LaPdGaSi (R3m)

This crystal was derived from LaPdGaAl (R3m) by replacing Al by Si.

Our DFT code relaxed the cell in r2SCAN, with our DFT code's soft PAW datasets, plane waves to 500 eV, Gaussian smearing of 0.1 eV. A copy was also relaxed with PBEsol (our DFT code).

Computing times, on virtual CPUs of a shared AMD EPYC server
Method | k-points | One run
r2SCAN (our DFT code) | 10×10×10 | 51 s on 1 CPU
PBEsol (our DFT code) | 10×10×10 | 34 s on 1 CPU
TASK (VASP) | 10×10×10 | not given
MS2 (GPAW) | 10×10×10 | not given
HISS (our DFT code) | 8×8×8 | 63 s on 4 CPUs
HSE06 (our DFT code) | 8×8×8 | 54 s on 4 CPUs
One run is the wall time to compute the 4-atom cell from scratch, at fixed geometry with those k-points, plus any analysis of its bands, orbitals and charges, which differs between methods.

The plasma energy is the unscreened one, from the bands' slopes on the Fermi surface, which was sampled on a fine grid of its own, and not on the k-mesh. It is not the plasmon's energy, which is shifted by transitions between bands. Among metals that have been measured, Drude fits to optical data mostly come within 10% of such values for simple and noble metals. They are up to about 40% lower for transition metals and their compounds, and lower still for strongly correlated ones. The mean over directions is a root mean square. The resistivity is only the part that phonons cause in a perfect, ordered crystal, by the Boltzmann equation with harmonic phonons and no thermal expansion. In tests, half of 74 compounds measured 1.1 to 2 times r2SCAN's value, or 1.2 to 2.1 times PBEsol's, in part from their defects. A quarter measured more, carbides often several times as much, and a few about a third less than was computed. The mean over directions is the inverse of the mean conductivity, and is near a polycrystal's value.

Property | Method and value
Formation energy (eV/atom) | r2SCAN gives −0.852, PBEsol gives −0.836
Volume per atom (Å³) | r2SCAN gives 20.75, PBEsol gives 20.09
Resistivity from phonons at 300 K (mean over directions), in μΩ cm | r2SCAN gives 26.0, PBEsol gives 29.8
Drude plasma energy (mean over directions), in eV | r2SCAN gives 4.31, PBEsol gives 4.12

It has no band gap in r2SCAN. It has none in HISS or HSE06 either.

At 0 K, r2SCAN finds no imaginary vibration in a supercell of 256 atoms.

{"space_group": "R3m (No. 160, hexagonal axes)", "abc_angstrom": [4.212, 4.212, 16.205], "angles": [90, 90, 120], "sites": [["Si", "3a", 0, 0, 0.7944], ["Ga", "3a", 0, 0, 0.2143], ["Pd", "3a", 0, 0, 0.4921], ["La", "3a", 0, 0, 0.0032]]}